Relaxed structures: Y2IrPt3Al4

One point defect at a time was put into Y2IrPt3Al4: Al vacancy (site 2 of 3); Y vacancy; Pt-on-Ir antisite. The perfect cell has 40 atoms. Its lattice was held, and the atoms relaxed.

A neutral Al vacancy (site 2 of 3) in Y2IrPt3Al4 (P-4m2), 40-atom cell, relaxed in r2SCAN:
{"group": "I-4m2", "cell": {"a": 8.359, "c": 20.718}, "sites": [["Al", "2b", 0, 0, 0.5], ["Al", "4f", 0, 0.5, 0.0003], ["Al", "8g", 0.2488, 0.2488, 0], ["Al", "8i", 0, 0.2494, 0.186], ["Al", "8i", 0, 0.2499, 0.6864], ["Ir", "2c", 0, 0.5, 0.25], ["Ir", "2d", 0, 0.5, 0.75], ["Ir", "4e", 0, 0, 0.2501], ["Pt", "8h", 0.2497, 0.2503, 0.25], ["Pt", "8i", 0, 0.2458, 0.0673], ["Pt", "8i", 0, 0.2506, 0.5676], ["Y", "8i", 0, 0.2482, 0.8714], ["Y", "8i", 0, 0.2504, 0.3716]]}

A neutral Al vacancy (site 2 of 3) in Y2IrPt3Al4 (P-4m2), 40-atom cell, relaxed in PBEsol:
{"group": "I-4m2", "cell": {"a": 8.304, "c": 20.716}, "sites": [["Al", "2b", 0, 0, 0.5], ["Al", "4f", 0, 0.5, 0.0021], ["Al", "8g", 0.2483, 0.2483, 0], ["Al", "8i", 0, 0.2497, 0.6857], ["Al", "8i", 0, 0.2498, 0.1853], ["Ir", "2c", 0, 0.5, 0.25], ["Ir", "2d", 0, 0.5, 0.75], ["Ir", "4e", 0, 0, 0.2502], ["Pt", "8h", 0.2497, 0.2503, 0.25], ["Pt", "8i", 0, 0.2401, 0.0673], ["Pt", "8i", 0, 0.2517, 0.5673], ["Y", "8i", 0, 0.2489, 0.8707], ["Y", "8i", 0, 0.2508, 0.3714]]}

A neutral Y vacancy in Y2IrPt3Al4 (P-4m2), 40-atom cell, relaxed in r2SCAN:
39
Lattice="0 8.3591 0 -8.3591 0 0 4.1795 -4.1795 10.3592" pbc="T T T"
Ir -4.18 -0.005 0.042
Ir -4.18 4.185 0.042
Pt -6.263 6.269 0.032
Pt -2.096 6.269 0.032
Al -6.331 0.052 1.331
Al -2.028 0.052 1.331
Al -6.331 4.127 1.331
Al -2.028 4.127 1.331
Y -4.18 2.09 2.501
Y -4.18 6.269 2.478
Y 0 6.269 2.51
Pt -6.244 -0.036 3.781
Pt -2.115 -0.036 3.781
Pt -6.244 4.215 3.781
Pt -2.115 4.215 3.781
Al 0 0.014 5.148
Al -2.068 2.09 5.133
Al 2.068 2.09 5.133
Al 0 4.166 5.148
Al -2.072 -2.09 5.199
Al 2.072 -2.09 5.199
Al -4.18 0.013 5.185
Al -4.18 4.167 5.185
Pt -4.18 -2.09 6.558
Pt 0 -2.09 6.621
Pt -4.18 2.09 6.594
Pt 0 2.09 6.592
Y -2.083 0.017 7.864
Y 2.083 0.017 7.864
Y -2.083 4.163 7.864
Y 2.083 4.163 7.864
Al -4.18 -2.09 9.002
Al 0 -2.09 9.082
Al -4.18 2.09 9.06
Al 0 2.09 9.065
Pt -2.103 -2.09 10.319
Pt 2.103 -2.09 10.319
Ir -4.18 -0.005 10.3
Ir -4.18 4.184 10.3

A neutral Y vacancy in Y2IrPt3Al4 (P-4m2), 40-atom cell, relaxed in PBEsol:
39
Lattice="0 8.3037 0 -8.3037 0 0 4.1519 -4.1519 10.3581" pbc="T T T"
Ir -4.152 -0.005 0.048
Ir -4.152 4.157 0.048
Pt -6.223 6.228 0.036
Pt -2.081 6.228 0.036
Al -6.295 0.056 1.343
Al -2.009 0.056 1.343
Al -6.295 4.096 1.343
Al -2.009 4.096 1.343
Y -4.152 2.076 2.493
Y -4.152 6.228 2.476
Y 0 6.228 2.505
Pt -6.204 -0.035 3.776
Pt -2.1 -0.035 3.776
Pt -6.204 4.187 3.776
Pt -2.1 4.187 3.776
Al -2.054 2.076 5.135
Al 2.054 2.076 5.135
Al -2.059 -2.076 5.198
Al 2.059 -2.076 5.198
Al -4.152 0.011 5.184
Al 0 0.013 5.151
Al -4.152 4.14 5.184
Al 0 4.139 5.151
Pt -4.152 -2.076 6.558
Pt 0 -2.076 6.623
Pt -4.152 2.076 6.594
Pt 0 2.076 6.603
Y -2.069 0.018 7.868
Y 2.069 0.018 7.868
Y -2.069 4.134 7.868
Y 2.069 4.134 7.868
Al -4.152 -2.076 8.983
Al -4.152 2.076 9.044
Al 0 -2.076 9.068
Al 0 2.076 9.058
Pt -2.09 -2.076 10.312
Pt 2.09 -2.076 10.312
Ir -4.152 -0.006 10.29
Ir -4.152 4.157 10.29

A neutral Pt-on-Ir antisite in Y2IrPt3Al4 (P-4m2), 40-atom cell, relaxed in r2SCAN:
{"group": "I-4m2", "cell": {"a": 8.359, "c": 20.718}, "sites": [["Al", "2c", 0, 0.5, 0.25], ["Al", "2d", 0, 0.5, 0.75], ["Al", "4e", 0, 0, 0.2496], ["Al", "8h", 0.2495, 0.2505, 0.75], ["Al", "8i", 0, 0.2501, 0.4361], ["Al", "8i", 0, 0.2526, 0.9359], ["Ir", "2b", 0, 0, 0.5], ["Ir", "4f", 0, 0.5, 0.0005], ["Pt", "2a", 0, 0, 0], ["Pt", "8g", 0.25, 0.25, 0], ["Pt", "8i", 0, 0.2497, 0.3178], ["Pt", "8i", 0, 0.2501, 0.8182], ["Y", "8i", 0, 0.249, 0.6223], ["Y", "8i", 0, 0.2529, 0.123]]}

A neutral Pt-on-Ir antisite in Y2IrPt3Al4 (P-4m2), 40-atom cell, relaxed in PBEsol:
{"group": "I-4m2", "cell": {"a": 8.304, "c": 20.716}, "sites": [["Al", "2c", 0, 0.5, 0.25], ["Al", "2d", 0, 0.5, 0.75], ["Al", "4e", 0, 0, 0.2496], ["Al", "8h", 0.2495, 0.2505, 0.75], ["Al", "8i", 0, 0.25, 0.4356], ["Al", "8i", 0, 0.2524, 0.9354], ["Ir", "2b", 0, 0, 0.5], ["Ir", "4f", 0, 0.5, 0.0005], ["Pt", "2a", 0, 0, 0], ["Pt", "8g", 0.25, 0.25, 0], ["Pt", "8i", 0, 0.2498, 0.318], ["Pt", "8i", 0, 0.2501, 0.8183], ["Y", "8i", 0, 0.2491, 0.6218], ["Y", "8i", 0, 0.2529, 0.1225]]}
